Relaxed structures: Sc2Ga2GeO8

One point defect at a time was put into Sc2Ga2GeO8: Sc-on-Ga antisite; Ge-on-Ga antisite; Sc interstitial. The perfect cell has 26 atoms. Its lattice was held, and the atoms relaxed.

Sc2Ga2GeO8 (C2/m), relaxed in r2SCAN:
{"group": "C2/m", "cell": {"a": 11.435, "b": 3.006, "c": 9.906, "beta": 122.82}, "sites": [["Ga", "4i", 0.2416, 0, 0.6275], ["Ge", "2a", 0, 0, 0], ["O", "4i", 0.097, 0.5, 0.9798], ["O", "4i", 0.1116, 0, 0.232], ["O", "4i", 0.1344, 0, 0.7175], ["O", "4i", 0.1476, 0.5, 0.4813], ["Sc", "4i", 0.0384, 0.5, 0.7436]]}

Sc2Ga2GeO8 (C2/m), relaxed in r2SCAN+D3(BJ)-ATM:
{"group": "C2/m", "cell": {"a": 11.397, "b": 3.001, "c": 9.895, "beta": 122.93}, "sites": [["Ga", "4i", 0.2416, 0, 0.6272], ["Ge", "2a", 0, 0, 0], ["O", "4i", 0.0979, 0.5, 0.9809], ["O", "4i", 0.1111, 0, 0.232], ["O", "4i", 0.1351, 0, 0.7179], ["O", "4i", 0.1471, 0.5, 0.481], ["Sc", "4i", 0.0392, 0.5, 0.7445]]}

A neutral Sc-on-Ga antisite in Sc2Ga2GeO8 (C2/m), 26-atom cell, relaxed in r2SCAN:
26
Lattice="-5.7166 -1.5028 0.1127 0 6.0114 0 -0.5126 1.5028 -8.3159" pbc="T T T"
Ge -6.193 0.01 -8.189
Ge -6.202 3.001 -8.178
O -1.708 6.011 -8.164
O -1.708 3.011 -8.127
O -0.431 1.499 -6.4
O -0.444 4.516 -6.38
Sc -2.295 3.002 -6.163
Sc -2.278 6.016 -6.186
O -3.519 1.494 -5.931
O -3.511 4.519 -5.922
Ga -5.203 1.504 -5.131
Ga -5.198 4.505 -5.126
O -1.346 2.971 -4.329
O -1.342 6.045 -4.339
O -4.912 0.002 -3.917
O -4.852 3.001 -3.941
Ga -1.031 1.497 -3.122
Sc -1.078 4.516 -3.012
O -2.697 1.486 -2.297
O -2.847 4.513 -2.228
Sc -3.966 2.968 -2.051
Sc -4.013 0.021 -2.026
O -5.733 1.476 -1.798
O -5.747 4.546 -1.795
O -4.484 3 -0.063
O -4.473 0.012 -0.029

A neutral Sc-on-Ga antisite in Sc2Ga2GeO8 (C2/m), 26-atom cell, relaxed in PBEsol:
26
Lattice="-5.7069 -1.5039 0.1085 0 6.0154 0 -0.5181 1.5039 -8.3288" pbc="T T T"
Ge -6.188 0.009 -8.207
Ge -6.196 3.004 -8.196
O -1.718 6.016 -8.17
O -1.717 3.013 -8.137
O -0.442 1.5 -6.401
O -0.454 4.518 -6.382
Sc -2.292 3.003 -6.173
Sc -2.275 6.02 -6.193
O -3.51 1.494 -5.947
O -3.503 4.52 -5.942
Ga -5.199 1.506 -5.141
Ga -5.193 4.507 -5.137
O -1.355 2.979 -4.336
O -1.351 6.042 -4.345
O -4.903 0.002 -3.923
O -4.845 3.004 -3.946
Ga -1.034 1.498 -3.128
Sc -1.08 4.519 -3.02
O -2.703 1.487 -2.297
O -2.844 4.517 -2.229
Sc -3.964 2.974 -2.063
Sc -4.011 0.021 -2.034
O -5.719 1.483 -1.815
O -5.733 4.543 -1.813
O -4.466 3.002 -0.072
O -4.455 0.012 -0.036

A neutral Sc-on-Ga antisite in Sc2Ga2GeO8 (C2/m), 26-atom cell, relaxed in r2SCAN+D3(BJ)-ATM:
26
Lattice="-5.697 -1.5007 0.1222 0 6.0028 0 -0.4966 1.5007 -8.2961" pbc="T T T"
Ge -6.158 0.01 -8.16
O -1.693 6.003 -8.151
Ge -6.167 2.997 -8.149
O -1.693 3.007 -8.114
O -0.423 1.497 -6.384
O -0.437 4.509 -6.364
Sc -2.281 2.998 -6.153
Sc -2.265 6.008 -6.176
O -3.502 1.492 -5.915
O -3.494 4.512 -5.905
Ga -5.177 1.502 -5.108
Ga -5.173 4.499 -5.104
O -1.337 2.966 -4.32
O -1.333 6.037 -4.33
O -4.883 0.002 -3.897
O -4.824 2.997 -3.922
Ga -1.019 1.495 -3.113
Sc -1.068 4.509 -3.008
O -2.678 1.484 -2.283
O -2.827 4.506 -2.212
Sc -3.989 0.022 -2.007
Sc -3.945 2.964 -2.033
O -5.707 1.473 -1.785
O -5.72 4.54 -1.782
O -4.453 0.012 -0.013
O -4.464 2.995 -0.048

A neutral Ge-on-Ga antisite in Sc2Ga2GeO8 (C2/m), 26-atom cell, relaxed in r2SCAN:
26
Lattice="-5.7166 -1.5028 0.1127 0 6.0114 0 -0.5126 1.5028 -8.3159" pbc="T T T"
Ge -6.195 0.008 -8.19
Ge -6.2 2.998 -8.181
O -1.71 6.017 -8.15
O -1.707 3.002 -8.115
O -0.443 1.495 -6.367
O -0.456 4.517 -6.377
Sc -2.299 3.003 -6.171
Sc -2.276 6.012 -6.191
O -3.508 1.491 -5.918
O -3.51 4.519 -5.921
Ga -5.197 1.488 -5.14
Ga -5.194 4.524 -5.127
O -1.356 3.01 -4.292
O -1.359 6.007 -4.285
O -4.874 3.001 -3.978
O -4.92 0.005 -3.91
Ge -1.122 4.507 -3.145
Ga -1 1.504 -3.022
O -2.789 4.492 -2.361
O -2.712 1.521 -2.296
Sc -4.031 2.983 -2.079
Sc -3.962 0.018 -2
O -5.719 1.414 -1.778
O -5.727 4.6 -1.783
O -4.49 3.005 -0.072
O -4.454 0 0.004

A neutral Ge-on-Ga antisite in Sc2Ga2GeO8 (C2/m), 26-atom cell, relaxed in PBEsol:
26
Lattice="-5.7069 -1.5039 0.1085 0 6.0154 0 -0.5181 1.5039 -8.3288" pbc="T T T"
Ge -6.198 0.005 -8.21
Ge -6.201 3.003 -8.201
O -1.724 3.006 -8.13
O -1.725 6.018 -8.149
O -0.454 1.5 -6.373
O -0.459 4.516 -6.377
Sc -2.291 3.006 -6.181
Sc -2.279 6.016 -6.192
O -3.504 1.498 -5.936
O -3.502 4.516 -5.927
Ga -5.197 1.493 -5.15
Ga -5.195 4.523 -5.14
O -1.36 3.01 -4.305
O -1.36 6.012 -4.302
O -4.883 3.004 -3.952
O -4.904 0.004 -3.92
Ga -1.01 1.504 -3.05
Ge -1.076 4.511 -3.13
O -2.713 1.513 -2.297
O -2.764 4.505 -2.336
Sc -3.99 2.991 -2.061
Sc -3.963 0.014 -2.031
O -5.734 1.461 -1.809
O -5.737 4.559 -1.814
O -4.472 3.006 -0.071
O -4.452 0.001 -0.036

A neutral Ge-on-Ga antisite in Sc2Ga2GeO8 (C2/m), 26-atom cell, relaxed in r2SCAN+D3(BJ)-ATM:
26
Lattice="-5.697 -1.5007 0.1222 0 6.0028 0 -0.4966 1.5007 -8.2961" pbc="T T T"
Ge -6.161 0.008 -8.161
Ge -6.166 2.994 -8.152
O -1.693 2.997 -8.102
O -1.696 6.009 -8.139
O -0.435 1.493 -6.351
O -0.448 4.511 -6.362
Sc -2.285 2.999 -6.159
Sc -2.26 6.003 -6.181
O -3.489 1.488 -5.901
O -3.492 4.513 -5.905
Ga -5.171 1.485 -5.117
Ga -5.168 4.517 -5.103
O -1.345 3.006 -4.281
O -1.349 5.997 -4.274
O -4.842 2.996 -3.96
O -4.891 0.005 -3.891
Ge -1.108 4.5 -3.133
Ga -0.991 1.502 -3.017
O -2.697 1.52 -2.284
O -2.769 4.485 -2.349
Sc -4.011 2.979 -2.062
Sc -3.939 0.017 -1.982
O -5.696 1.412 -1.765
O -5.703 4.596 -1.769
O -4.471 3.001 -0.056
O -4.434 0 0.019

A neutral Sc interstitial in Sc2Ga2GeO8 (C2/m), 26-atom cell, spin-polarized, relaxed in r2SCAN:
27
Lattice="-5.7166 -1.5028 0.1127 0 6.0114 0 -0.5126 1.5028 -8.3159" pbc="T T T"
O -1.711 2.882 -8.215
O -1.832 6.281 -8.207
Ge -4.614 2.995 -7.585
O -0.402 1.473 -6.427
O -6.036 3.044 -6.353
Sc -2.337 3.038 -6.314
Sc -2.301 6 -6.243
O -3.589 1.456 -5.914
O -3.474 4.546 -5.572
Ga -5.287 1.421 -5.177
Ga -5.25 4.546 -5.127
O -1.455 2.886 -4.44
O -1.463 6.025 -4.3
O -5.118 2.973 -4.028
O -4.988 0.016 -3.898
Ga -1.304 4.4 -3.374
Ga -1.102 1.482 -3.12
O -2.845 4.32 -2.313
O -2.836 1.589 -2.196
Sc -4.416 2.917 -2.22
Sc -3.978 -0.084 -2.134
O -0.343 3.066 -2.079
O -5.794 4.584 -1.898
Sc -1.933 3.067 -0.656
O -4.412 -0.09 -0.18
O -4.379 3.229 -0.199
Ge -0.023 0.039 -0.073

A neutral Sc interstitial in Sc2Ga2GeO8 (C2/m), 26-atom cell, spin-polarized, relaxed in PBEsol:
27
Lattice="-5.7069 -1.5039 0.1085 0 6.0154 0 -0.5181 1.5039 -8.3288" pbc="T T T"
O -1.779 2.89 -8.188
O -1.868 6.21 -8.173
Ge -4.619 2.973 -7.634
O -0.475 1.485 -6.42
O -6.07 3.035 -6.356
Sc -2.338 3 -6.277
Sc -2.276 6.049 -6.21
O -3.576 1.455 -5.88
O -3.494 4.576 -5.807
Ga -5.302 1.454 -5.174
Ga -5.243 4.548 -5.172
O -1.453 2.958 -4.412
O -1.467 6.035 -4.327
O -5.048 3.008 -4.044
O -4.974 -0.004 -3.943
Ga -1.223 4.478 -3.295
Ga -1.109 1.487 -3.154
O -2.793 4.367 -2.276
O -2.785 1.586 -2.203
Sc -4.34 2.946 -2.216
Sc -4.044 -0.047 -2.124
O -0.271 3.02 -2.065
O -0.159 6.03 -2.028
Sc -1.867 3.05 -0.763
O -4.443 -0.152 -0.171
O -4.383 3.209 -0.191
Ge -0.061 0.011 -0.074

A neutral Sc interstitial in Sc2Ga2GeO8 (C2/m), 26-atom cell, spin-polarized, relaxed in r2SCAN+D3(BJ)-ATM:
27
Lattice="-5.697 -1.5007 0.1222 0 6.0028 0 -0.4966 1.5007 -8.2961" pbc="T T T"
O -1.693 2.875 -8.199
O -1.815 6.273 -8.19
Ge -4.585 2.99 -7.556
O -0.394 1.471 -6.41
O -6.012 3.038 -6.333
Sc -2.314 3.033 -6.299
Sc -2.288 5.991 -6.231
O -3.57 1.456 -5.896
O -3.452 4.538 -5.553
Ga -5.261 1.419 -5.153
Ga -5.226 4.541 -5.107
O -1.445 2.882 -4.424
O -1.453 6.02 -4.293
O -5.093 2.97 -4.012
O -4.959 0.016 -3.88
Ga -1.295 4.399 -3.365
Ga -1.093 1.48 -3.11
O -2.83 4.316 -2.303
O -2.82 1.588 -2.187
Sc -4.396 2.913 -2.205
Sc -3.959 -0.081 -2.115
O -0.329 3.057 -2.069
O -5.775 4.573 -1.887
Sc -1.926 3.06 -0.653
O -4.392 -0.096 -0.164
O -4.357 3.229 -0.185
Ge -0.021 0.037 -0.073
